Magnetic moments of CsCuVF6 (C2/c)

The starting structure is Materials Project mp-1229021.

Method
VASP relaxed the atoms and the lattice in PBE+U, with PBE PAW potentials (F, V_pv, Cu, Cs_sv), a 520 eV cutoff, Gaussian smearing of 0.05 eV, U = 3.25 eV on V d and 4×4×4 k-points along the computed cell's own vectors. r2SCAN was run once at that geometry, with no U, from the same starting spins. The spins are collinear and spin–orbit coupling is left out, so no moment has an orbital part. An atom's moment is the part within a sphere round it, so the atoms' moments needn't add up to the cell's. In a test, such moments on V to Ni lay typically 0.2 to 0.4 μB from measured ordered moments. In a test, a search of spin orders like the one below ended with antiparallel spins for three in four known antiferromagnets, and with parallel ones for seven in eight ferromagnets.

Computing times, on virtual CPUs of a shared server
Method | k-points | Work | Runs | Total CPU time
PBE+U (VASP) | 4×4×4 | 1 cell of 18 atoms, relaxed | 12 | 36 h
r2SCAN (VASP) | 4×4×4 | 1 cell of 18 atoms, fixed geometry | 1 | 6.3 h
A total includes any relaxation, mostly from another method's geometry, and further runs for band edges, spin states, other properties or references, whose cells and meshes can differ.

The PBE+U formation energy is against the pure elements, each relaxed by the same method but with no U on V. It includes the fitted corrections of Wang et al. (2021) that the Materials Project uses: −0.462 eV for each F and −1.700 eV for each V. In a test on known compounds, such values lay typically 0.05 eV per atom from measured enthalpies, and over 0.18 in one case of ten. It doesn't show whether the crystal is stable against other compounds.

Structure
The crystal is monoclinic (C2/c). Its 18-atom cell in extended XYZ format, in Å:
18
Lattice="-3.5293 3.7588 5.3823 3.5294 -3.7588 5.3823 3.7104 3.9296 -5.3823" pbc="T T T"
F 0.136 5.766 0.63
F 3.665 2.007 1.995
F 2.205 3.619 4.226
F 1.596 4.155 -1.157
F -2.254 3.369 3.928
F 2.344 0.475 3.928
F 3.575 -1.837 4.753
F 0.045 1.922 3.388
F 1.505 0.311 1.157
F 2.115 -0.226 6.539
F 5.964 0.56 1.454
F 1.366 3.455 1.454
V 0.091 3.844 0
V 0 0 0
Cu -1.765 1.879 2.691
Cu 1.855 1.965 2.691
Cs 0.045 1.922 6.654
Cs 3.665 2.007 -1.271

Spin moments in μB, in the same order of atoms:
PBE+U: 0.00 0.00 0.00 0.00 0.05 −0.05 0.00 0.00 0.00 0.00 0.05 −0.05 1.84 −1.84 0.64 −0.64 0.00 0.00
r2SCAN: 0.00 0.00 0.00 0.00 0.04 −0.04 0.00 0.00 0.00 0.00 0.04 −0.04 1.78 −1.78 0.71 −0.71 0.00 0.00

Results
Net spin moment of the 18-atom cell: PBE+U gives 0.00 μB, r2SCAN gives 0.00 μB
Formation energy: PBE+U gives −2.784 eV/atom
Volume: PBE+U gives 16.63 Å³ per atom

In PBE+U the state given has antiparallel spins that cancel, and a gap at the computed k-points. Its spins started with sizes of 3 μB on V and 1 μB on Cu. The crystal was first relaxed from a start with parallel spins, and two other patterns of signs were then tried at that geometry. The lower lay 28 meV per atom of Cu or V below the first state, so it was relaxed in its turn and is the one given. The first had parallel spins, with a net moment of 5.66 μB for this cell. An order that wasn't tried may lie lower. The relaxation kept the symmetry of the atoms and their starting spins. Any distortions of under 0.02 Å were then averaged out. The crystal started in the space group Imma and ended in C2/c. That change may belong to this one state at 0 K, and need not be seen in a sample.